Monoclinic RbKTl2Br3Cl from first principles

RbKTl2Br3Cl was modelled from RbKTl2Cl4 (P2/m) by replacing 75% of the Cl by Br in an ordered pattern.

Method
HSE06: hybrid DFT (our DFT code), gave the structure
r2SCAN: meta-GGA DFT (our DFT code), relaxed for itself
PET-MAD-S 1.6: machine-learned potential, relaxed for itself

Computing times, on virtual CPUs of a shared Intel Xeon server
Method | k-points | One run
HSE06 (our DFT code) | 3×5×3 | 1.9 min on 2 CPUs
r2SCAN (our DFT code) | 3×5×3 | 88 s on 1 CPU
PET-MAD-S 1.6 | n/a | under 1 s on 1 CPU
One run is the wall time to compute the 8-atom cell from scratch, at fixed geometry with those k-points, plus any analysis of its bands, orbitals and charges, which differs between methods.

Spin-orbit coupling is left out of the properties listed below, though the crystal holds Tl. The formation energy's elemental references include the Br2 molecule.

Properties
Property | HSE06 | r2SCAN | PET-MAD-S 1.6
Band gap (eV) | 4.22 | 3.72 | n/a
Formation energy (eV/atom) | −1.478 | −1.595 | −1.613
Volume per atom (Å³) | 38.14 | 37.04 | 37.06
Bulk modulus (GPa) | n/a | n/a | 16
Harmonic-mean electron mass (m_e) | n/a | 0.461 | n/a

In HSE06 the gap is direct. LDA in the program VASP disagrees on the volume per atom, giving 33.18 Å³.

Stability
At 0 K, HSE06 finds no imaginary vibration at the zone centre, though PBEsol in our DFT code finds a vibration that is very soft or unstable. Its HSE06 energy of mixing from RbKTl2Cl4 and RbKTl2Br4 in the P2/m structure is +4 meV/atom.

Structure
The crystal is monoclinic (Pm). Its primitive cell in POSCAR format:
RbKTl2Br3Cl
1.0
8.2385 0 0.0202
0 4.7627 0
-2.7331 0 7.7699
Br Cl K Rb Tl
3 1 1 1 2
Direct
0.2528 0 0.7487
0.2509 0.5 0.2542
0.7461 0.5 0.7426
0.76 0 0.2608
0.9906 0.5 0.4912
0.993 0 0.004
0.503 0.5 0.0042
0.5037 0 0.4943